Relaxed structures: TiRuSi

Films of TiRuSi with (010) faces were cut to different thicknesses. Each has the bulk's composition, and bare surfaces. The in-plane lattice was held at the bulk's, and all atoms relaxed.

The (010) surface of TiRuSi (Pnma), 3.9 Å film, relaxed in r2SCAN:
12
Lattice="7.1086 0 0 0 6.1214 0 0 0 14.9633" pbc="T T F"
Ru 6.191 1.614 6.422
Ru 4.471 4.674 6.422
Si 3.822 0.907 6.455
Si 6.841 3.968 6.455
Ti 1.323 0.119 6.86
Ti 2.231 3.18 6.86
Ti 4.877 2.942 8.103
Ti 5.786 6.002 8.103
Ru 2.637 1.447 8.541
Si 0.267 2.154 8.509
Ru 0.917 4.508 8.541
Si 3.287 5.214 8.509

The (010) surface of TiRuSi (Pnma), 3.9 Å film, relaxed in PBEsol:
12
Lattice="7.1798 0 0 0 6.0291 0 0 0 14.9633" pbc="T T F"
Ru 6.245 1.572 6.435
Ru 4.525 4.586 6.435
Si 3.861 0.9 6.459
Si 6.908 3.915 6.459
Ti 1.331 0.135 6.858
Ti 2.258 3.149 6.858
Ti 4.921 2.88 8.105
Ti 5.848 5.895 8.105
Ru 2.655 1.443 8.528
Si 0.271 2.114 8.504
Ru 0.935 4.457 8.528
Si 3.318 5.129 8.504

The (010) surface of TiRuSi (Pnma), 5.9 Å film, relaxed in r2SCAN:
18
Lattice="7.1086 0 0 0 6.1214 0 0 0 16.9267" pbc="T T F"
Si 4.075 1.348 6.293
Si 6.588 4.409 6.293
Ru 6.355 2.079 6.501
Ru 4.308 5.139 6.501
Ti 2.127 3.052 6.778
Ti 1.427 6.112 6.778
Ru 2.954 1.035 8.463
Si 0.492 1.671 8.463
Ti 5.136 2.961 8.463
Ru 0.6 4.096 8.463
Si 3.063 4.732 8.463
Ti 5.527 6.022 8.463
Ti 2.127 3.052 10.149
Ti 1.427 6.112 10.149
Ru 6.355 2.079 10.426
Ru 4.308 5.139 10.426
Si 4.075 1.348 10.633
Si 6.588 4.409 10.633

The (010) surface of TiRuSi (Pnma), 5.9 Å film, relaxed in PBEsol:
18
Lattice="7.1798 0 0 0 6.0291 0 0 0 16.9267" pbc="T T F"
Si 4.111 1.349 6.319
Si 6.658 4.363 6.319
Ru 6.409 2.02 6.513
Ru 4.36 5.034 6.513
Ti 1.475 0.002 6.772
Ti 2.115 3.016 6.772
Ru 2.977 1.022 8.463
Si 0.495 1.628 8.463
Ti 5.196 2.926 8.463
Ru 0.613 4.037 8.463
Si 3.095 4.643 8.463
Ti 5.573 5.94 8.463
Ti 1.475 0.002 10.155
Ti 2.115 3.016 10.155
Ru 6.409 2.02 10.414
Ru 4.36 5.034 10.414
Si 4.111 1.349 10.608
Si 6.658 4.363 10.608

The (010) surface of TiRuSi (Pnma), 7.9 Å film, relaxed in r2SCAN:
24
Lattice="7.1086 0 0 0 6.1214 0 0 0 18.89" pbc="T T F"
Si 4.134 1.282 6.294
Si 6.529 4.343 6.294
Ru 6.536 1.912 6.581
Ru 4.127 4.973 6.581
Ti 2.1 3.053 6.654
Ti 1.454 6.114 6.654
Ti 5.658 0.037 8.353
Ru 3.059 0.92 8.409
Ti 5.004 3.097 8.353
Ru 0.495 3.981 8.409
Si 0.754 1.63 8.541
Si 2.8 4.69 8.541
Si 4.308 1.431 10.349
Si 6.355 4.492 10.349
Ru 6.613 2.14 10.481
Ti 2.104 3.024 10.537
Ru 4.05 5.201 10.481
Ti 1.45 6.085 10.537
Ti 5.654 0.007 12.236
Ti 5.009 3.068 12.236
Ru 2.981 1.148 12.309
Ru 0.573 4.209 12.309
Si 0.58 1.779 12.596
Si 2.975 4.839 12.596

The (010) surface of TiRuSi (Pnma), 7.9 Å film, relaxed in PBEsol:
24
Lattice="7.1798 0 0 0 6.0291 0 0 0 18.89" pbc="T T F"
Si 4.268 1.28 6.314
Si 6.502 4.295 6.314
Ru 6.686 1.845 6.626
Ru 4.084 4.859 6.626
Ti 2.172 2.958 6.717
Ti 1.418 5.972 6.717
Ti 5.735 0.078 8.335
Ti 5.034 3.093 8.335
Ru 3.111 0.913 8.383
Ru 0.478 3.927 8.383
Si 0.797 1.588 8.593
Si 2.793 4.603 8.593
Si 4.387 1.427 10.297
Si 6.383 4.441 10.297
Ru 6.701 2.102 10.507
Ru 4.068 5.116 10.507
Ti 2.145 2.936 10.555
Ti 1.444 5.951 10.555
Ti 5.762 0.057 12.173
Ti 5.008 3.071 12.173
Ru 3.096 1.17 12.264
Ru 0.494 4.184 12.264
Si 0.678 1.734 12.576
Si 2.912 4.749 12.576
